Computed properties of Ba2H2BrCl3 (Pm)

This crystal was derived from BaHBr2 (P2/m) by replacing 75% of the Br by Cl in an ordered pattern.

Structure relaxed by r2SCAN in the program VASP. Also run on that structure: G0W0@HSE06 (VASP). Relaxed separately: PBEsol (VASP).

Computing times, on virtual CPUs of a shared Intel Xeon server
Method | k-points | One run
r2SCAN (VASP) | 5×5×4 | not given
PBEsol (VASP) | 5×5×4 | not given
HSE06 (Quantum ESPRESSO) | 3×3×2 | 3 min on 4 CPUs
G0W0@HSE06 (VASP) | 2×2×2 | not given
evGW@r2SCAN (VASP) | 2×2×2 | not given
One run is the wall time to compute the 8-atom cell from scratch, at fixed geometry with those k-points, plus any analysis of its bands, orbitals and charges, which differs between methods.

The G0W0@HSE06 gap is rough, as its basis and k-mesh aren't fully converged. The formation energy's elemental references include the Br2 molecule.

The crystal is monoclinic (Pm). Its primitive cell in extended XYZ format, in Å:
8
Lattice="5.2367 0 0.0022 0 5.3267 0 -0.094 0 7.4643" pbc="T T T"
H 0.264 0 3.969
H 4.872 0 3.573
Cl 2.531 0 5.597
Cl 2.612 0 1.867
Cl -0.059 2.663 5.607
Br 5.203 2.663 1.813
Ba -0.09 0 7.395
Ba 2.573 2.663 3.777

Property | Method and value
Band gap (eV) | r2SCAN gives 5.67, G0W0@HSE06 gives 7.83, PBEsol gives 5.09
Formation energy (eV/atom) | r2SCAN gives −2.137, PBEsol gives −1.925
Volume per atom (Å³) | r2SCAN gives 26.03, PBEsol gives 24.81
Mean static permittivity | PBEsol gives 8.7

In r2SCAN the gap is nearly direct; the valence edge is mainly Br p and Cl p. evGW@r2SCAN tends to overestimate gaps. The self-consistent evGW@r2SCAN in the program VASP gives a band gap of 8.45 eV.

At 0 K, PBEsol finds no imaginary vibration at the zone centre, though the machine-learned potential PET-MAD-S 1.6 finds a vibration that is very soft or unstable. Its r2SCAN energy of mixing from BaHBr2 and BaHCl2 in the P2/m structure is +7 meV/atom.